Relaxed structures: In5Ga2N7

In In5Ga2N7, every In atom was replaced by Al, Y or Sb. Each began in the structure of In5Ga2N7, and the atoms and the lattice relaxed within its symmetry.

In5Ga2N7 (R3m), relaxed in PBEsol (VASP):
{"group": "R3m", "cell": {"a": 3.428, "c": 59.107}, "sites": [["Ga", "3a", 0, 0, 0.2877], ["Ga", "3a", 0, 0, 0.7132], ["In", "3a", 0, 0, 0.0001], ["In", "3a", 0, 0, 0.1419], ["In", "3a", 0, 0, 0.4256], ["In", "3a", 0, 0, 0.5746], ["In", "3a", 0, 0, 0.8582], ["N", "3a", 0, 0, 0.0368], ["N", "3a", 0, 0, 0.1782], ["N", "3a", 0, 0, 0.3202], ["N", "3a", 0, 0, 0.4619], ["N", "3a", 0, 0, 0.6114], ["N", "3a", 0, 0, 0.7457], ["N", "3a", 0, 0, 0.8945]]}

Y5Ga2N7 (R3m), held on the lattice of In5Ga2N7, relaxed in PBEsol (VASP):
{"group": "R3m", "cell": {"a": 3.428, "c": 59.108}, "sites": [["Ga", "3a", 0, 0, 0.2886], ["Ga", "3a", 0, 0, 0.7123], ["N", "3a", 0, 0, 0.037], ["N", "3a", 0, 0, 0.1782], ["N", "3a", 0, 0, 0.3202], ["N", "3a", 0, 0, 0.4607], ["N", "3a", 0, 0, 0.6133], ["N", "3a", 0, 0, 0.7439], ["N", "3a", 0, 0, 0.8958], ["Y", "3a", 0, 0, 0.1413], ["Y", "3a", 0, 0, 0.4238], ["Y", "3a", 0, 0, 0.5761], ["Y", "3a", 0, 0, 0.8589], ["Y", "3a", 0, 0, 0.9999]]}
